Computed properties of MnFe2Pt2Co7 (Pmm2)

MnFe2Pt2Co7 was derived from MnFe2Pt2Ni7 (Pmm2; itself made from Ni3Fe by substitution) by replacing Ni by Co.

Method
The geometry is from PBE (420 eV cutoff) under symmetry constraints. Values from the machine-learned potential PET-OMat-S follow a separate relaxation.

Computing times, on virtual CPUs of a shared Intel Xeon (Granite Rapids) server
Method | k-points | One run
PBE | 8×8×3 | 2 min on 8 CPUs
PET-OMat-S | n/a | under 1 s on 1 CPU
One run is the wall time to compute the 12-atom cell from scratch, at fixed geometry with those k-points, plus any analysis of its bands, orbitals and charges, which differs between methods.

The density of states is a broadened average over interpolated bands, and can be 20% or more from the value at the Fermi level itself. The formation energy's elemental references include antiferromagnetic fcc Mn. Bulk MnFe2Pt2Co7 was computed with parallel spins. At its relaxed geometry under PBE, one antiparallel start ends within 15 meV per magnetic atom, so the true order is left open.

Properties
Formation energy (eV/atom): PBE gives −0.053, PET-OMat-S gives −0.060
Spin moment per atom (μB): PBE gives 1.75
Volume per atom (Å³): PBE gives 12.16, PET-OMat-S gives 12.01
Bulk modulus (GPa): PET-OMat-S gives 152
Density of states within 0.4 eV of E_F (states/eV per atom): PBE gives 1.11

It has no band gap in PBE, and the states at the Fermi level are mainly Co d.

Stability
At 0 K, PET-OMat-S finds no imaginary vibration in a supercell of 48 atoms.

Structure
The crystal is orthorhombic (Pmm2). Its primitive cell in fractional coordinates:
a, b, c = 3.696, 3.673, 10.746 Å; α, β, γ = 90°, 90°, 90°
Mn 0 0 0.6771
Fe 0 0 0.0062
Fe 0 0 0.3179
Co 0 0.5 0.1604
Co 0.5 0.5 0.0065
Co 0.5 0 0.1609
Co 0.5 0.5 0.3171
Co 0.5 0 0.4828
Co 0 0.5 0.8531
Co 0.5 0 0.8536
Pt 0 0.5 0.4883
Pt 0.5 0.5 0.6762